Monoclinic Sn5PbC2Ge4 from first principles

Sn5PbC2Ge4 was built from Si3CGe2 (I-4m2; itself made from SiGe by substitution) by replacing Si by Sn, then replacing 16.7% of the Sn by Pb in an ordered pattern.

The geometry is from PBEsol (VASP, 520 eV cutoff) under symmetry constraints. Values from the machine-learned potential PET-OMAD-S follow a separate relaxation.

Computing times, on virtual CPUs of a shared server
Method | k-points | One run
PBEsol (VASP) | 5×6×6 | 2.8 min on 12 CPUs
PET-OMAD-S | n/a | under 1 s on 1 CPU
One run is the wall time to compute the 12-atom cell from scratch, at fixed geometry with those k-points, plus any analysis of its bands, orbitals and charges, which differs between methods.

The density of states is a broadened average over interpolated bands, and can be 20% or more from the value at the Fermi level itself. The formation energy's elemental references include diamond-cubic C.

data_Sn5PbC2Ge4
_symmetry_space_group_name_H-M 'C2'
_symmetry_Int_Tables_number 5
_cell_length_a 5.764
_cell_length_b 17.569
_cell_length_c 5.77
_cell_angle_alpha 90
_cell_angle_beta 91.35
_cell_angle_gamma 90
loop_
_atom_site_label
_atom_site_fract_x
_atom_site_fract_y
_atom_site_fract_z
C1 0.2599 0.2474 0.2402
Pb1 0 0.3159 0.5
Sn1 0 0.8122 0
Sn2 0 0.1831 0
Sn3 0 0.6841 0.5
Sn4 0 0.5027 0
Sn5 0 0.9982 0.5
Ge1 0.2469 0.0934 0.7441
Ge2 0.2439 0.9112 0.2383

Property | Method and value
Formation energy (eV/atom) | PBEsol gives 0.524, PET-OMAD-S gives 0.505
Volume per atom (Å³) | PBEsol gives 24.34, PET-OMAD-S gives 24.27
Bulk modulus (GPa) | PET-OMAD-S gives 63
Density of states within 0.4 eV of E_F (states/eV per atom) | PBEsol gives 0.21

It has no band gap in PBEsol.

At 0 K, PET-OMAD-S finds no imaginary vibration in a supercell of 48 atoms. In PBEsol it is unstable against its elements.